Relaxed structures: CdZn2SeTe2

Biaxial strain was applied to CdZn2SeTe2 in the (010) plane. Positive strain is tensile. Indices refer to the conventional cell of the ordered crystal (Cm). The atoms and the rest of the lattice relaxed, so that the only stress is the imposed one.

CdZn2SeTe2 (Cm), -2.4% biaxial strain in the (010) plane, relaxed in r2SCAN:
{"group": "Cm", "cell": {"a": 13.987, "b": 4.392, "c": 5.965, "beta": 114.83}, "sites": [["Cd", "2a", 0.3241, 0, 0.8146], ["Se", "2a", 0.1581, 0, 0.3878], ["Te", "2a", 0.0099, 0.5, 0.7459], ["Te", "2a", 0.3331, 0.5, 0.1095], ["Zn", "2a", 0.0115, 0, 0.5044], ["Zn", "2a", 0.1633, 0.5, 0.1878]]}

CdZn2SeTe2 (Cm), -2.4% biaxial strain in the (010) plane, relaxed in PBEsol:
{"group": "Cm", "cell": {"a": 13.873, "b": 4.361, "c": 5.917, "beta": 114.89}, "sites": [["Cd", "2a", 0.3241, 0, 0.815], ["Se", "2a", 0.1584, 0, 0.3877], ["Te", "2a", 0.0096, 0.5, 0.7455], ["Te", "2a", 0.333, 0.5, 0.1086], ["Zn", "2a", 0.0116, 0, 0.5048], ["Zn", "2a", 0.1633, 0.5, 0.1884]]}

CdZn2SeTe2 (Cm), -1.2% biaxial strain in the (010) plane, relaxed in r2SCAN:
{"group": "Cm", "cell": {"a": 14.159, "b": 4.345, "c": 6.039, "beta": 114.83}, "sites": [["Cd", "2a", 0.3243, 0, 0.8123], ["Se", "2a", 0.1581, 0, 0.3907], ["Te", "2a", 0.0099, 0.5, 0.7481], ["Te", "2a", 0.333, 0.5, 0.1111], ["Zn", "2a", 0.0111, 0, 0.502], ["Zn", "2a", 0.1635, 0.5, 0.1858]]}

CdZn2SeTe2 (Cm), -1.2% biaxial strain in the (010) plane, relaxed in PBEsol:
{"group": "Cm", "cell": {"a": 14.043, "b": 4.313, "c": 5.99, "beta": 114.89}, "sites": [["Cd", "2a", 0.3244, 0, 0.8126], ["Se", "2a", 0.1584, 0, 0.3908], ["Te", "2a", 0.0096, 0.5, 0.7478], ["Te", "2a", 0.333, 0.5, 0.1103], ["Zn", "2a", 0.0111, 0, 0.5022], ["Zn", "2a", 0.1636, 0.5, 0.1863]]}

CdZn2SeTe2 (Cm), +1.2% biaxial strain in the (010) plane, relaxed in r2SCAN:
{"group": "Cm", "cell": {"a": 14.503, "b": 4.264, "c": 6.185, "beta": 114.83}, "sites": [["Cd", "2a", 0.3248, 0, 0.8087], ["Se", "2a", 0.1581, 0, 0.3954], ["Te", "2a", 0.0099, 0.5, 0.7516], ["Te", "2a", 0.3329, 0.5, 0.1137], ["Zn", "2a", 0.0105, 0, 0.4981], ["Zn", "2a", 0.1638, 0.5, 0.1824]]}

CdZn2SeTe2 (Cm), +1.2% biaxial strain in the (010) plane, relaxed in PBEsol:
{"group": "Cm", "cell": {"a": 14.384, "b": 4.229, "c": 6.135, "beta": 114.89}, "sites": [["Cd", "2a", 0.3249, 0, 0.8089], ["Se", "2a", 0.1584, 0, 0.3959], ["Te", "2a", 0.0095, 0.5, 0.7515], ["Te", "2a", 0.3329, 0.5, 0.1131], ["Zn", "2a", 0.0104, 0, 0.4979], ["Zn", "2a", 0.1639, 0.5, 0.1827]]}

CdZn2SeTe2 (Cm), +2.4% biaxial strain in the (010) plane, relaxed in r2SCAN:
{"group": "Cm", "cell": {"a": 14.675, "b": 4.23, "c": 6.259, "beta": 114.83}, "sites": [["Cd", "2a", 0.325, 0, 0.8075], ["Se", "2a", 0.1581, 0, 0.3972], ["Te", "2a", 0.0098, 0.5, 0.7529], ["Te", "2a", 0.3329, 0.5, 0.1147], ["Zn", "2a", 0.0103, 0, 0.4966], ["Zn", "2a", 0.1639, 0.5, 0.1811]]}

CdZn2SeTe2 (Cm), +2.4% biaxial strain in the (010) plane, relaxed in PBEsol:
{"group": "Cm", "cell": {"a": 14.555, "b": 4.193, "c": 6.208, "beta": 114.89}, "sites": [["Cd", "2a", 0.3251, 0, 0.8076], ["Se", "2a", 0.1584, 0, 0.3979], ["Te", "2a", 0.0094, 0.5, 0.7529], ["Te", "2a", 0.3328, 0.5, 0.1142], ["Zn", "2a", 0.0102, 0, 0.4962], ["Zn", "2a", 0.164, 0.5, 0.1812]]}

CdZn2SeTe2 (Cm), +2.4% biaxial strain in the (010) plane, other dimensions held, relaxed in r2SCAN:
{"group": "Cm", "cell": {"a": 14.675, "b": 4.303, "c": 6.259, "beta": 114.83}, "sites": [["Cd", "2a", 0.3248, 0, 0.8097], ["Se", "2a", 0.1582, 0, 0.3962], ["Te", "2a", 0.0097, 0.5, 0.7512], ["Te", "2a", 0.3329, 0.5, 0.1133], ["Zn", "2a", 0.0107, 0, 0.4981], ["Zn", "2a", 0.1638, 0.5, 0.1815]]}

CdZn2SeTe2 (Cm), +2.4% biaxial strain in the (010) plane, other dimensions held, relaxed in PBEsol:
{"group": "Cm", "cell": {"a": 14.555, "b": 4.269, "c": 6.208, "beta": 114.89}, "sites": [["Cd", "2a", 0.325, 0, 0.8099], ["Se", "2a", 0.1586, 0, 0.3967], ["Te", "2a", 0.0092, 0.5, 0.7511], ["Te", "2a", 0.3329, 0.5, 0.1126], ["Zn", "2a", 0.0105, 0, 0.4979], ["Zn", "2a", 0.1638, 0.5, 0.1818]]}
